Relaxed structures: Mg2Zn2S3Se

In Mg2Zn2S3Se, every Mg atom was replaced by Be, Ca or Cd. Each began in the structure of Mg2Zn2S3Se, and the atoms and the lattice relaxed within its symmetry.

Mg2Zn2S3Se (P3m1), relaxed in PBEsol (VASP):
{"group": "P3m1", "cell": {"a": 3.948, "c": 12.85}, "sites": [["Mg", "1a", 0, 0, 0.5015], ["Mg", "1a", 0, 0, 0.9908], ["S", "1a", 0, 0, 0.6927], ["S", "1b", "1/3", "2/3", 0.439], ["S", "1c", "2/3", "1/3", 0.9284], ["Se", "1a", 0, 0, 0.1915], ["Zn", "1b", "1/3", "2/3", 0.2586], ["Zn", "1c", "2/3", "1/3", 0.7475]]}

Mg2Zn2S3Se (P3m1), relaxed in LDA (GPAW):
{"group": "P3m1", "cell": {"a": 3.897, "c": 12.719}, "sites": [["Mg", "1a", 0, 0, 0.5019], ["Mg", "1a", 0, 0, 0.9914], ["S", "1a", 0, 0, 0.693], ["S", "1b", "1/3", "2/3", 0.4383], ["S", "1c", "2/3", "1/3", 0.9278], ["Se", "1a", 0, 0, 0.1918], ["Zn", "1b", "1/3", "2/3", 0.2585], ["Zn", "1c", "2/3", "1/3", 0.7474]]}

Be2Zn2S3Se (P3m1), relaxed in PBEsol (VASP):
{"group": "P3m1", "cell": {"a": 3.652, "c": 12.059}, "sites": [["Be", "1a", 0, 0, 0.5037], ["Be", "1a", 0, 0, 0.9913], ["S", "1a", 0, 0, 0.6763], ["S", "1b", "1/3", "2/3", 0.4525], ["S", "1c", "2/3", "1/3", 0.9408], ["Se", "1a", 0, 0, 0.1745], ["Zn", "1b", "1/3", "2/3", 0.2621], ["Zn", "1c", "2/3", "1/3", 0.749]]}

Be2Zn2S3Se (P3m1), relaxed in LDA (GPAW):
{"group": "P3m1", "cell": {"a": 3.615, "c": 11.921}, "sites": [["Be", "1a", 0, 0, 0.5035], ["Be", "1a", 0, 0, 0.9913], ["S", "1a", 0, 0, 0.6769], ["S", "1b", "1/3", "2/3", 0.452], ["S", "1c", "2/3", "1/3", 0.9404], ["Se", "1a", 0, 0, 0.1751], ["Zn", "1b", "1/3", "2/3", 0.2619], ["Zn", "1c", "2/3", "1/3", 0.7488]]}

Ca2Zn2S3Se (P3m1), unstable to distortion according to a learned potential, relaxed in PBEsol (VASP):
{"group": "P3m1", "cell": {"a": 4.125, "c": 13.764}, "sites": [["Ca", "1a", 0, 0, 0.5034], ["Ca", "1a", 0, 0, 0.9936], ["S", "1a", 0, 0, 0.702], ["S", "1b", "1/3", "2/3", 0.4258], ["S", "1c", "2/3", "1/3", 0.9164], ["Se", "1a", 0, 0, 0.2012], ["Zn", "1b", "1/3", "2/3", 0.2584], ["Zn", "1c", "2/3", "1/3", 0.7491]]}

Ca2Zn2S3Se (P3m1), unstable to distortion according to a learned potential, relaxed in LDA (GPAW):
{"group": "P3m1", "cell": {"a": 4.057, "c": 13.671}, "sites": [["Ca", "1a", 0, 0, 0.5045], ["Ca", "1a", 0, 0, 0.9948], ["S", "1a", 0, 0, 0.7024], ["S", "1b", "1/3", "2/3", 0.4246], ["S", "1c", "2/3", "1/3", 0.9152], ["Se", "1a", 0, 0, 0.2014], ["Zn", "1b", "1/3", "2/3", 0.2582], ["Zn", "1c", "2/3", "1/3", 0.7489]]}

Cd2Zn2S3Se (P3m1), relaxed in PBEsol (VASP):
{"group": "P3m1", "cell": {"a": 3.994, "c": 13.178}, "sites": [["Cd", "1a", 0, 0, 0.5049], ["Cd", "1a", 0, 0, 0.9954], ["S", "1a", 0, 0, 0.6959], ["S", "1b", "1/3", "2/3", 0.4323], ["S", "1c", "2/3", "1/3", 0.9231], ["Se", "1a", 0, 0, 0.1943], ["Zn", "1b", "1/3", "2/3", 0.2569], ["Zn", "1c", "2/3", "1/3", 0.7472]]}

Cd2Zn2S3Se (P3m1), relaxed in LDA (GPAW):
{"group": "P3m1", "cell": {"a": 3.935, "c": 13.003}, "sites": [["Cd", "1a", 0, 0, 0.5051], ["Cd", "1a", 0, 0, 0.9957], ["S", "1a", 0, 0, 0.6959], ["S", "1b", "1/3", "2/3", 0.4322], ["S", "1c", "2/3", "1/3", 0.923], ["Se", "1a", 0, 0, 0.1942], ["Zn", "1b", "1/3", "2/3", 0.2568], ["Zn", "1c", "2/3", "1/3", 0.7471]]}

Cd2Zn2S3Se (P3m1), held on the lattice of Mg2Zn2S3Se, relaxed in PBEsol (VASP):
{"group": "P3m1", "cell": {"a": 3.948, "c": 12.85}, "sites": [["Cd", "1a", 0, 0, 0.5048], ["Cd", "1a", 0, 0, 0.9951], ["S", "1a", 0, 0, 0.6973], ["S", "1b", "1/3", "2/3", 0.433], ["S", "1c", "2/3", "1/3", 0.9233], ["Se", "1a", 0, 0, 0.195], ["Zn", "1b", "1/3", "2/3", 0.2559], ["Zn", "1c", "2/3", "1/3", 0.7456]]}

Cd2Zn2S3Se (P3m1), held on the lattice of Mg2Zn2S3Se, relaxed in LDA (GPAW):
{"group": "P3m1", "cell": {"a": 3.897, "c": 12.719}, "sites": [["Cd", "1a", 0, 0, 0.5051], ["Cd", "1a", 0, 0, 0.9954], ["S", "1a", 0, 0, 0.6971], ["S", "1b", "1/3", "2/3", 0.4328], ["S", "1c", "2/3", "1/3", 0.9232], ["Se", "1a", 0, 0, 0.1948], ["Zn", "1b", "1/3", "2/3", 0.2559], ["Zn", "1c", "2/3", "1/3", 0.7457]]}
